Relaxed structures: PbSnS2

In a sheet of PbSnS2, a fraction x of the S atoms was replaced by Se. Every composition used one cell of 8 atoms with 4 of these sites, and the atoms and the in-plane lattice relaxed.

A sheet of PbSnS2, relaxed in PBEsol (our DFT code):
8
Lattice="4.1108 4.1108 0 -4.1108 4.1108 0 0 0 15.9149" pbc="T T F"
Sn 0 2.055 6.504
Sn 0 6.166 6.504
S -2.055 4.111 6.714
S 2.055 4.111 6.714
S 0 2.055 9.063
S 0 6.166 9.063
Pb -2.055 4.111 9.347
Pb 2.055 4.111 9.347

A sheet of PbSnS2, relaxed in r2SCAN (our DFT code):
8
Lattice="4.152 4.152 0 -4.152 4.152 0 0 0 15.9149" pbc="T T F"
Sn 0 2.076 6.472
Sn 0 6.228 6.472
S -2.076 4.152 6.749
S 2.076 4.152 6.749
S 0 2.076 9.029
S 0 6.228 9.029
Pb -2.076 4.152 9.378
Pb 2.076 4.152 9.378

A sheet of PbSnS2, relaxed in PBE (CP2K):
8
Lattice="4.2166 4.2166 0 -4.2166 4.2166 0 0 0 15.9149" pbc="T T F"
Sn 0 2.108 6.473
Sn 0 6.325 6.473
S -2.108 4.217 6.696
S 2.108 4.217 6.696
S 0 2.108 9.085
S 0 6.325 9.085
Pb -2.108 4.217 9.375
Pb 2.108 4.217 9.375

A sheet of Pb2Sn2SeS3, unstable to distortion according to a learned potential, relaxed in PBEsol (our DFT code):
8
Lattice="4.1634 4.1635 0 -4.1634 4.1635 0 0 0 15.9071" pbc="T T F"
Sn 0 2.082 6.467
Sn 0 6.245 6.58
S -2.082 4.163 6.72
S 2.082 4.163 6.72
Se 0 2.082 9.143
S 0 6.245 9.135
Pb -2.082 4.163 9.358
Pb 2.082 4.163 9.358

A sheet of PbSnSeS, unstable to distortion according to a learned potential, relaxed in PBEsol (our DFT code):
8
Lattice="4.208 4.208 0 -4.2082 4.2082 0 0 0 15.942" pbc="T T F"
Sn 0 2.104 6.519
Sn 0 6.312 6.622
Se -2.104 4.208 6.658
S 2.104 4.208 6.698
Se 0 2.104 9.203
S 0 6.312 9.179
Pb 2.104 4.208 9.331
Pb -2.104 4.208 9.411

A sheet of PbSnSeS, unstable to distortion according to a learned potential, relaxed in r2SCAN (our DFT code):
8
Lattice="4.2541 4.2541 0 -4.253 4.253 0 0 0 15.942" pbc="T T F"
Sn 0 2.127 6.47
Sn 0.001 6.38 6.586
Se -2.126 4.253 6.709
S 2.127 4.254 6.739
S 0.001 6.38 9.139
Se 0 2.127 9.151
Pb 2.127 4.254 9.368
Pb -2.126 4.253 9.458

A sheet of PbSnSeS, unstable to distortion according to a learned potential, relaxed in PBE (CP2K):
8
Lattice="4.315 4.315 0 -4.3157 4.3157 0 0 0 15.942" pbc="T T F"
Sn 0 2.158 6.496
Se -2.158 4.316 6.63
Sn -0.001 6.473 6.582
S 2.157 4.315 6.693
Se 0 2.158 9.233
S -0.001 6.473 9.188
Pb -2.158 4.316 9.43
Pb 2.157 4.315 9.37

A sheet of Pb2Sn2Se3S, unstable to distortion according to a learned potential, relaxed in PBEsol (our DFT code):
8
Lattice="4.2526 4.2527 0 -4.2526 4.2527 0 0 0 15.9769" pbc="T T F"
Sn 0 2.126 6.583
Se -2.126 4.253 6.643
Sn 0 6.379 6.583
S 2.126 4.253 6.689
Se 0 2.126 9.266
Pb 2.126 4.253 9.325
Se 0 6.379 9.266
Pb -2.126 4.253 9.402

A sheet of PbSnSe2, relaxed in PBEsol (our DFT code):
8
Lattice="4.2869 4.2869 0 -4.2869 4.2869 0 0 0 16.0118" pbc="T T F"
Sn 0 2.143 6.628
Se -2.143 4.287 6.624
Se 2.143 4.287 6.624
Sn 0 6.43 6.628
Se 0 2.143 9.316
Se 0 6.43 9.316
Pb -2.143 4.287 9.381
Pb 2.143 4.287 9.381

A sheet of PbSnSe2, relaxed in PBE (CP2K):
8
Lattice="4.3961 4.3961 0 -4.3961 4.3961 0 0 0 16.0118" pbc="T T F"
Sn 0 2.198 6.593
Se -2.198 4.396 6.61
Se 2.198 4.396 6.61
Sn 0 6.594 6.593
Se 0 2.198 9.332
Se 0 6.594 9.332
Pb -2.198 4.396 9.413
Pb 2.198 4.396 9.413
